Relaxed structures: Se

Biaxial strain was applied to pure Se in the (0001) plane. Positive strain is tensile. The atoms and the rest of the lattice relaxed, so that the only stress is the imposed one.

Se (P3221), -1% biaxial strain in the (0001) plane, relaxed in r2SCAN+D3(BJ) (VASP) (doubtful):
{"group": "P3_221", "cell": {"a": 4.273, "c": 5.044}, "sites": [["Se", "3b", 0, 0.2289, "5/6"]]}

Se (P3221), -0.5% biaxial strain in the (0001) plane, relaxed in r2SCAN+D3(BJ) (VASP) (doubtful):
{"group": "P3_221", "cell": {"a": 4.295, "c": 5.033}, "sites": [["Se", "3b", 0, 0.228, "5/6"]]}

Se (P3221), +0.5% biaxial strain in the (0001) plane, relaxed in r2SCAN+D3(BJ) (VASP) (doubtful):
{"group": "P3_221", "cell": {"a": 4.338, "c": 5.011}, "sites": [["Se", "3b", 0, 0.226, "5/6"]]}

Se (P3221), +1% biaxial strain in the (0001) plane, relaxed in r2SCAN+D3(BJ) (VASP) (doubtful):
{"group": "P3_221", "cell": {"a": 4.36, "c": 5.0}, "sites": [["Se", "3b", 0, 0.2251, "5/6"]]}

Se (P3221), +1% biaxial strain in the (0001) plane, other dimensions held, relaxed in r2SCAN+D3(BJ) (VASP) (doubtful):
{"group": "P3_221", "cell": {"a": 4.36, "c": 5.022}, "sites": [["Se", "3b", 0, 0.2244, "5/6"]]}
